Relaxed structures: MgF2

Films of MgF2 with (001) faces were cut to different thicknesses. Each has the bulk's composition, and bare surfaces. The in-plane lattice was held at the bulk's, and all atoms relaxed.

The (001) surface of MgF2 (P42/mnm), 9.3 Å film, relaxed in PBE (VASP):
18
Lattice="4.6841 0 0 0 4.6841 0 0 0 20.711" pbc="T T F"
F 1.322 1.322 6.453
F 3.362 3.362 6.453
Mg 0 0 6.744
Mg 2.342 2.342 7.872
F 3.737 0.947 8.116
F 0.947 3.737 8.116
F 1.415 1.415 9.526
F 3.269 3.269 9.526
Mg 0 0 9.689
Mg 2.342 2.342 11.022
F 3.757 0.927 11.185
F 0.927 3.757 11.185
F 1.395 1.395 12.595
F 3.289 3.289 12.595
Mg 0 0 12.839
Mg 2.342 2.342 13.967
F 3.664 1.02 14.258
F 1.02 3.664 14.258

The (001) surface of MgF2 (P42/mnm), 10.8 Å film, relaxed in PBE (VASP):
21
Lattice="4.6841 0 0 0 4.6841 0 0 0 22.2532" pbc="T T F"
F 1.325 1.325 6.455
F 3.359 3.359 6.455
Mg 0 0 6.711
Mg 2.342 2.342 7.902
F 3.739 0.945 8.09
F 0.945 3.739 8.09
Mg 0 0 9.625
F 1.421 1.421 9.557
F 3.263 3.263 9.557
F 3.759 0.925 11.127
Mg 2.342 2.342 11.127
F 0.925 3.759 11.127
Mg 0 0 12.628
F 1.421 1.421 12.696
F 3.263 3.263 12.696
F 3.739 0.945 14.163
F 0.945 3.739 14.163
Mg 2.342 2.342 14.351
Mg 0 0 15.542
F 1.325 1.325 15.798
F 3.359 3.359 15.798
